Relaxed structures: TaW2

The outermost plane of W on both faces of a (001) film of TaW2 was replaced by Nb, Mo or Re. The film has 6 atoms in its cell. They relaxed, at the in-plane lattice that an earlier step gave it.

A (001) film of TaW2, about 14 Å thick ({110} on the underlying cubic axes), relaxed in PBEsol (GPAW):
6
Lattice="2.7669 -0.0001 0 -0.9382 2.603 0 0 0 24.3135" pbc="T T F"
W 0 0 6.569
Ta 0.914 1.301 8.775
W 0 0 11.067
W 0.914 1.301 13.246
Ta 0 0 15.539
W 0.914 1.301 17.745

A (001) film of TaW2, about 14 Å thick ({110} on the underlying cubic axes), with Nb for the outermost W, relaxed in PBEsol (GPAW):
6
Lattice="2.7669 -0.0001 0 -0.9382 2.603 0 0 0 24.1668" pbc="T T F"
Nb 0 0 6.396
Ta 0.914 1.301 8.717
W 0 0 10.993
W 0.914 1.301 13.174
Ta 0 0 15.45
Nb 0.914 1.301 17.771

A (001) film of TaW2, about 14 Å thick ({110} on the underlying cubic axes), with Mo for the outermost W, relaxed in PBEsol (GPAW):
6
Lattice="2.7669 -0.0001 0 -0.9382 2.603 0 0 0 24.1668" pbc="T T F"
Mo 0 0 6.521
Ta 0.914 1.301 8.698
W 0 0 10.991
W 0.914 1.301 13.176
Ta 0 0 15.468
Mo 0.914 1.301 17.645

A (001) film of TaW2, about 14 Å thick ({110} on the underlying cubic axes), with Re for the outermost W, relaxed in PBEsol (GPAW):
6
Lattice="2.7669 -0.0001 0 -0.9382 2.603 0 0 0 24.1668" pbc="T T F"
Re 0 0 6.582
Ta 0.914 1.301 8.683
W 0 0 10.985
W 0.914 1.301 13.182
Ta 0 0 15.484
Re 0.914 1.301 17.585
